Relaxed structures: NaDyS2

In NaDyS2, every Dy atom was replaced by La or Bi. Each began in the structure of NaDyS2, and the atoms and the lattice relaxed within its symmetry.

NaDyS2 (R-3m), spin-polarized, relaxed in LDA+U (VASP):
{"group": "R-3m", "cell": {"a": 3.905, "c": 19.292}, "sites": [["Dy", "3b", 0, 0, 0.5], ["Na", "3a", 0, 0, 0], ["S", "6c", 0, 0, 0.2434]]}

NaDyS2 (R-3m), spin-polarized, relaxed in TM (VASP):
{"group": "R-3m", "cell": {"a": 3.918, "c": 19.766}, "sites": [["Dy", "3b", 0, 0, 0.5], ["Na", "3a", 0, 0, 0], ["S", "6c", 0, 0, 0.2442]]}

NaDyS2 (R-3m), spin-polarized, relaxed in HSE06 (our DFT code):
{"group": "R-3m", "cell": {"a": 3.961, "c": 20.046}, "sites": [["Dy", "3b", 0, 0, 0.5], ["Na", "3a", 0, 0, 0], ["S", "6c", 0, 0, 0.2424]]}

NaLaS2 (R-3m), relaxed in LDA+U (VASP):
{"group": "R-3m", "cell": {"a": 4.155, "c": 19.171}, "sites": [["La", "3b", 0, 0, 0.5], ["Na", "3a", 0, 0, 0], ["S", "6c", 0, 0, 0.2465]]}

NaBiS2 (R-3m), relaxed in LDA+U (VASP):
{"group": "R-3m", "cell": {"a": 3.984, "c": 19.813}, "sites": [["Bi", "3b", 0, 0, 0.5], ["Na", "3a", 0, 0, 0], ["S", "6c", 0, 0, 0.2478]]}

NaBiS2 (R-3m), held on the lattice of NaDyS2, relaxed in PBEsol (our DFT code):
{"group": "R-3m", "cell": {"a": 3.931, "c": 19.723}, "sites": [["Bi", "3b", 0, 0, 0.5], ["Na", "3a", 0, 0, 0], ["S", "6c", 0, 0, 0.2487]]}

NaBiS2 (R-3m), held on the lattice of NaDyS2, relaxed in LDA+U (VASP):
{"group": "R-3m", "cell": {"a": 3.872, "c": 19.652}, "sites": [["Bi", "3b", 0, 0, 0.5], ["Na", "3a", 0, 0, 0], ["S", "6c", 0, 0, 0.2501]]}

NaBiS2 (R-3m), held on the lattice of NaDyS2, relaxed in r2SCAN (our DFT code):
{"group": "R-3m", "cell": {"a": 3.965, "c": 19.913}, "sites": [["Bi", "3b", 0, 0, 0.5], ["Na", "3a", 0, 0, 0], ["S", "6c", 0, 0, 0.2483]]}

NaBiS2 (R-3m), held on the lattice of NaDyS2, relaxed in HSE06 (our DFT code):
{"group": "R-3m", "cell": {"a": 3.961, "c": 20.044}, "sites": [["Bi", "3b", 0, 0, 0.5], ["Na", "3a", 0, 0, 0], ["S", "6c", 0, 0, 0.2472]]}
